Relaxed structures: Mg2Ga

The amount of Sn in Mg2Ga was varied, by putting it in place of one Mg atom (13-fold site) in cells of 54, 36 and 18 atoms. In each cell the atoms and the lattice relaxed.

Mg2Ga (P-62c), relaxed in PBEsol (doubtful: the k-mesh, or the interpolation on it, may be too coarse):
{"group": "P-62c", "cell": {"a": 7.681, "c": 6.943}, "sites": [["Ga", "2b", 0, 0, 0.25], ["Ga", "4f", "1/3", "2/3", 0.0364], ["Mg", "6g", 0, 0.7247, 0], ["Mg", "6h", 0.0239, 0.3971, 0.75]]}

Mg2Ga (P-62c), relaxed in r2SCAN (doubtful: the k-mesh, or the interpolation on it, may be too coarse):
{"group": "P-62c", "cell": {"a": 7.663, "c": 6.988}, "sites": [["Ga", "2b", 0, 0, 0.25], ["Ga", "4f", "1/3", "2/3", 0.0335], ["Mg", "6g", 0, 0.7263, 0], ["Mg", "6h", 0.0213, 0.396, 0.75]]}

Mg2Ga (P-62c), relaxed in HSE06 (doubtful: the k-mesh, or the interpolation on it, may be too coarse):
{"group": "P-62c", "cell": {"a": 7.705, "c": 7.037}, "sites": [["Ga", "2b", 0, 0, 0.25], ["Ga", "4f", "1/3", "2/3", 0.0328], ["Mg", "6g", 0, 0.7252, 0], ["Mg", "6h", 0.0204, 0.3934, 0.75]]}

Sn substituting for Mg (13-fold site) in Mg2Ga (P-62c), 2.78% Sn, relaxed in PBEsol:
54
Lattice="-3.9159 6.7439 -6.7577 7.7981 -0.0195 -6.7577 -3.8912 -6.7401 -6.7682" pbc="T T T"
Ga 0.006 0.011 -18.558
Mg 1.103 -1.923 -16.912
Mg -2.217 -0.006 -16.912
Mg 1.11 1.921 -16.902
Ga -0.006 -0.01 -15.252
Mg 2.397 -4.229 -15.233
Mg -4.861 -0.052 -15.233
Mg 2.406 4.183 -15.161
Ga -3.905 -2.243 -13.513
Mg 1.059 -1.902 -13.53
Mg -2.177 -0.033 -13.531
Mg 1.078 1.867 -13.515
Ga -0.008 4.483 -13.507
Mg 2.425 -4.162 -11.829
Mg -1.481 -2.579 -11.812
Mg -4.817 0.032 -11.829
Ga -0.016 -0.027 -11.815
Mg 2.952 -0.045 -11.83
Mg -1.527 2.527 -11.83
Mg 2.414 4.167 -11.832
Ga 3.882 2.223 -10.165
Ga -0.016 4.474 -10.188
Mg -2.792 -4.836 -10.121
Ga 0.007 -4.5 -10.118
Ga -3.901 -2.244 -10.14
Mg 1.083 -1.9 -10.118
Mg -2.188 -0.012 -10.118
Mg 5.603 -0.029 -10.148
Mg 1.083 1.876 -10.15
Mg -2.827 4.839 -10.148
Ga 3.871 -2.25 -10.016
Ga -3.884 2.227 -9.991
Mg 2.45 -4.209 -8.451
Mg -1.482 -2.552 -8.47
Mg -4.871 0.003 -8.452
Mg 2.401 4.171 -8.479
Ga 0.001 0.002 -8.417
Mg 2.965 0.018 -8.434
Mg -1.455 2.584 -8.434
Ga 0.019 -4.539 -6.906
Ga -3.939 -2.253 -6.881
Mg -2.801 -4.852 -6.778
Mg 1.113 -1.919 -6.771
Mg -2.219 0.005 -6.77
Mg 1.113 1.927 -6.776
Ga 3.902 2.237 -6.766
Ga -3.912 2.255 -6.771
Mg 5.624 -0.008 -6.741
Mg -2.82 4.867 -6.741
Sn -1.481 -2.584 -5.093
Ga 0.023 0.041 -5.09
Mg 2.957 0.003 -5.075
Mg -1.488 2.556 -5.076
Ga -0.006 -0.01 -1.709

Sn substituting for Mg (13-fold site) in Mg2Ga (P-62c), 2.78% Sn, relaxed in r2SCAN:
54
Lattice="-3.8924 6.7208 -6.8319 7.7663 -0.0109 -6.832 -3.8779 -6.7175 -6.8371" pbc="T T T"
Ga 0.011 0.018 -18.759
Mg 1.093 -1.896 -17.09
Mg -2.188 0 -17.09
Mg 1.106 1.914 -17.091
Mg 2.388 -4.195 -15.393
Mg -4.826 -0.056 -15.392
Ga 0 0.001 -15.414
Mg 2.39 4.168 -15.321
Mg 1.048 -1.875 -13.676
Mg -2.147 -0.03 -13.675
Mg 1.071 1.854 -13.66
Ga -3.884 -2.234 -13.65
Ga -0.003 4.474 -13.645
Mg 2.394 -4.134 -11.953
Mg -4.778 0.031 -11.954
Mg 2.952 -0.028 -11.956
Mg -1.52 2.53 -11.956
Mg 2.409 4.146 -11.958
Mg -1.476 -2.585 -11.932
Ga -0.011 -0.021 -11.943
Mg 5.6 -0.022 -10.263
Mg 1.076 1.862 -10.255
Ga 3.871 2.222 -10.26
Ga -0.011 4.465 -10.304
Mg -2.819 4.839 -10.263
Mg -2.792 -4.837 -10.222
Ga 0.005 -4.483 -10.199
Ga -3.885 -2.237 -10.246
Mg 1.07 -1.876 -10.226
Mg -2.16 -0.011 -10.228
Ga 3.854 -2.236 -10.13
Ga -3.862 2.219 -10.089
Mg -1.489 -2.551 -8.562
Mg 2.384 4.157 -8.572
Mg 2.443 -4.175 -8.542
Mg -4.837 0.001 -8.544
Ga 0.002 0.006 -8.509
Mg 2.968 0.017 -8.526
Mg -1.447 2.593 -8.528
Ga 0.018 -4.524 -6.991
Ga -3.924 -2.246 -6.95
Mg 1.105 1.913 -6.856
Ga -3.891 2.246 -6.858
Ga 3.886 2.237 -6.854
Mg -2.798 -4.847 -6.845
Mg 1.103 -1.898 -6.849
Mg -2.196 0.006 -6.849
Mg 5.613 -0.001 -6.811
Mg -2.809 4.861 -6.811
Sn -1.472 -2.585 -5.158
Ga 0.027 0.05 -5.155
Mg 2.956 0.014 -5.13
Mg -1.49 2.554 -5.131
Ga -0.007 -0.012 -1.721

Sn substituting for Mg (13-fold site) in Mg2Ga (P-62c), 2.78% Sn, relaxed in HSE06:
54
Lattice="-3.9233 6.7693 -6.8403 7.8236 -0.013 -6.84 -3.9128 -6.777 -6.8541" pbc="T T T"
Ga 0.001 0.003 -18.792
Mg 1.1 -1.932 -17.116
Mg -2.224 -0.012 -17.116
Mg 1.109 1.921 -17.113
Mg 2.409 -4.25 -15.419
Mg -4.886 -0.055 -15.419
Ga -0.008 -0.013 -15.429
Mg 2.418 4.206 -15.349
Ga -3.923 -2.264 -13.684
Mg 1.059 -1.912 -13.69
Mg -2.186 -0.039 -13.69
Mg 1.082 1.873 -13.68
Ga -0.005 4.5 -13.671
Mg 2.424 -4.196 -11.975
Mg -1.489 -2.596 -11.957
Mg -4.847 0.017 -11.976
Ga -0.016 -0.028 -11.956
Mg 2.957 -0.036 -11.973
Mg -1.523 2.534 -11.974
Mg 2.43 4.193 -11.975
Ga -3.92 -2.263 -10.267
Mg -2.202 -0.019 -10.251
Mg 5.623 -0.019 -10.268
Mg 1.09 1.889 -10.275
Ga 3.898 2.239 -10.279
Ga -0.011 4.497 -10.307
Mg -2.828 4.861 -10.268
Mg -2.812 -4.87 -10.247
Ga 0 -4.526 -10.238
Ga 3.886 -2.264 -10.155
Mg 1.084 -1.916 -10.25
Ga -3.903 2.233 -10.13
Mg 2.458 -4.232 -8.554
Mg -1.491 -2.564 -8.577
Mg -4.895 -0.003 -8.555
Mg 2.415 4.201 -8.577
Ga -0.001 -0.001 -8.539
Mg 2.967 0.012 -8.544
Mg -1.459 2.585 -8.546
Ga 0.009 -4.555 -6.976
Ga -3.948 -2.269 -6.951
Mg -2.816 -4.879 -6.861
Mg 1.118 -1.923 -6.866
Mg -2.226 0.007 -6.866
Mg 1.113 1.929 -6.87
Ga 3.914 2.249 -6.856
Ga -3.925 2.26 -6.861
Mg 5.639 -0.006 -6.823
Mg -2.825 4.881 -6.824
Sn -1.478 -2.584 -5.159
Ga 0.019 0.035 -5.156
Mg 2.959 0.001 -5.14
Mg -1.495 2.555 -5.14
Ga -0.005 -0.008 -1.724

Sn substituting for Mg (13-fold site) in Mg2Ga (P-62c), 4.17% Sn, relaxed in PBEsol:
36
Lattice="7.8432 -0.0078 0 -3.9284 6.7887 -0.0001 0 0 13.377" pbc="T T T"
Mg 5.003 4.866 0.007
Mg 1.713 6.766 0.007
Ga 0.047 0.082 1.672
Mg 6.342 2.57 1.672
Sn 2.433 4.21 1.672
Mg -0.944 6.782 1.672
Mg 5.003 4.867 3.337
Mg 1.713 6.766 3.337
Mg 1.129 1.955 3.362
Ga 3.949 2.225 3.44
Ga -0.048 4.532 3.431
Ga 0.001 0.002 5.006
Mg 2.954 -0.003 5.028
Mg -1.475 2.559 5.028
Mg 2.434 4.222 5.054
Mg 1.101 1.907 6.696
Ga 3.912 2.254 6.68
Ga -0.004 4.515 6.69
Mg 5.027 4.856 6.68
Mg 1.692 6.782 6.68
Mg 6.35 2.557 8.361
Mg 2.433 4.209 8.361
Mg -0.96 6.784 8.361
Ga 3.905 6.764 8.36
Mg 1.101 1.907 10.025
Ga 3.912 2.254 10.042
Ga -0.004 4.515 10.031
Mg 5.027 4.856 10.041
Mg 1.692 6.782 10.041
Ga 0.001 0.002 11.715
Mg 2.954 -0.004 11.693
Mg -1.475 2.56 11.693
Mg 2.434 4.222 11.667
Ga 3.949 2.225 13.281
Ga -0.048 4.532 13.291
Mg 1.129 1.955 13.359

Sn substituting for Mg (13-fold site) in Mg2Ga (P-62c), 4.17% Sn, relaxed in HSE06:
36
Lattice="7.8772 -0.0101 0 -3.9474 6.8154 0 0 0 13.5553" pbc="T T T"
Ga 0.042 0.073 1.694
Mg 6.364 2.571 1.694
Sn 2.451 4.236 1.694
Mg -0.955 6.801 1.694
Mg 1.131 1.958 3.415
Mg 5.028 4.885 3.396
Mg 1.717 6.795 3.395
Ga 3.96 2.232 3.493
Ga -0.046 4.545 3.482
Ga 0.002 0.004 5.085
Mg 2.959 -0.003 5.104
Mg -1.477 2.564 5.104
Mg 2.447 4.244 5.134
Mg 5.642 -0.007 6.775
Mg 1.106 1.915 6.79
Ga 3.931 2.262 6.773
Ga -0.007 4.535 6.782
Mg -2.827 4.882 6.775
Mg 6.381 2.557 8.472
Mg 2.448 4.235 8.472
Mg -0.976 6.809 8.472
Ga 3.92 6.789 8.472
Mg 5.642 -0.007 10.17
Mg 1.106 1.915 10.154
Ga 3.931 2.262 10.171
Ga -0.007 4.535 10.162
Mg -2.827 4.882 10.17
Mg 2.959 -0.003 11.84
Mg -1.477 2.564 11.84
Mg 2.447 4.244 11.81
Ga 0.002 0.004 11.859
Mg 1.131 1.958 13.529
Ga 3.96 2.232 13.451
Ga -0.046 4.545 13.462
Mg 5.028 4.885 13.548
Mg 1.717 6.795 13.549

Sn substituting for Mg (13-fold site) in Mg2Ga (P-62c), 8.33% Sn, relaxed in PBEsol:
18
Lattice="0 0 -6.8421 3.9262 -6.7493 0 -3.8803 -6.7228 0" pbc="T T T"
Ga -3.848 -6.667 -5.132
Mg -0.893 -6.716 -5.132
Mg 2.393 -4.184 -5.132
Sn -1.45 -2.591 -5.132
Ga -0.002 -8.981 -3.377
Mg 1.743 -6.756 -3.42
Mg -2.775 -4.812 -3.401
Mg 1.082 -1.893 -3.414
Ga 0.032 -4.518 -3.273
Mg -1.403 -10.909 -1.711
Mg 2.426 -9.277 -1.711
Mg -0.939 -6.763 -1.711
Ga 3.922 -6.751 -1.711
Ga 0.032 -4.518 -0.148
Ga -0.002 -8.981 -0.045
Mg 1.743 -6.756 -0.001
Mg -2.775 -4.812 -0.02
Mg 1.082 -1.893 -0.007

Sn substituting for Mg (13-fold site) in Mg2Ga (P-62c), 8.33% Sn, relaxed in r2SCAN:
18
Lattice="0 0 -6.8992 3.9295 -6.7354 0 -3.8645 -6.6978 0" pbc="T T T"
Ga 0.098 -13.374 -5.174
Mg -0.876 -6.702 -5.174
Mg 2.39 -4.17 -5.174
Sn -1.442 -2.575 -5.174
Ga 0.006 -8.957 -3.393
Mg 1.759 -6.738 -3.443
Mg -2.767 -4.802 -3.425
Mg 1.078 -1.881 -3.438
Ga 0.04 -4.51 -3.294
Mg -1.387 -10.872 -1.725
Mg 2.434 -9.257 -1.725
Mg -0.924 -6.74 -1.725
Ga 3.925 -6.736 -1.725
Ga 0.04 -4.51 -0.156
Ga 0.006 -8.957 -0.057
Mg 1.759 -6.738 -0.006
Mg -2.767 -4.802 -0.025
Mg 1.078 -1.881 -0.011

Sn substituting for Mg (13-fold site) in Mg2Ga (P-62c), 8.33% Sn, relaxed in HSE06:
18
Lattice="0 0 -6.9407 3.9459 -6.7743 0 -3.8925 -6.7435 0" pbc="T T T"
Ga -3.866 -6.697 -5.206
Mg -0.901 -6.749 -5.206
Mg 2.406 -4.206 -5.206
Sn -1.442 -2.574 -5.206
Mg 1.751 -6.775 -3.459
Mg 1.093 -1.9 -3.452
Ga 0.009 -9.016 -3.425
Mg -2.787 -4.832 -3.444
Ga 0.027 -4.53 -3.337
Mg -1.402 -10.952 -1.735
Mg 2.449 -9.305 -1.735
Mg -0.945 -6.777 -1.735
Ga 3.942 -6.774 -1.735
Ga 0.027 -4.53 -0.133
Ga 0.009 -9.016 -0.045
Mg 1.751 -6.775 -0.012
Mg -2.787 -4.832 -0.026
Mg 1.093 -1.9 -0.018
